Computed properties of PbTl2C2 (P-3m1)

This crystal was built from MgAl2C2 (P-3m1) by replacing Al by Tl, then replacing Mg by Pb.

How was it computed?
VASP relaxed the cell in rev-vdW-DF2, with PBE PAW potentials (C, Tl_d, Pb_d), a 520 eV cutoff, Gaussian smearing of 0.1 eV.

Computing times, on virtual CPUs of a shared server
Method | k-points | One run
rev-vdW-DF2 (VASP) | 10×10×4 | not given
r2SCAN (GPAW) | 10×10×4 | 3.6 min on 2 CPUs
One run is the wall time to compute the 5-atom cell from scratch, at fixed geometry with those k-points, plus any analysis of its bands, orbitals and charges, which differs between methods.

A machine-learned potential finds that this structure, once disturbed, distorts and gains at least 32 meV per atom. The density of states is a broadened average over interpolated bands, and can be 20% or more from the value at the Fermi level itself. The formation energy's elemental references include diamond-cubic C.

Where are the atoms?
The crystal is trigonal (P-3m1). Its primitive cell in fractional coordinates:
a, b, c = 3.627, 3.627, 8.494 Å; α, β, γ = 90°, 90°, 120°
C 0.3333 0.6667 0.1629
C 0.6667 0.3333 0.8371
Pb 0 0 0
Tl 0.6667 0.3333 0.3365
Tl 0.3333 0.6667 0.6635

What is known of its stability?
In rev-vdW-DF2 it is unstable against its elements.

What does the calculation predict?
Property | rev-vdW-DF2
Formation energy (eV/atom) | 1.485
Volume per atom (Å³) | 19.35
Density of states at E_F (states/eV per atom) | 0.70

It has no band gap in rev-vdW-DF2, and the states at the Fermi level are mainly C p.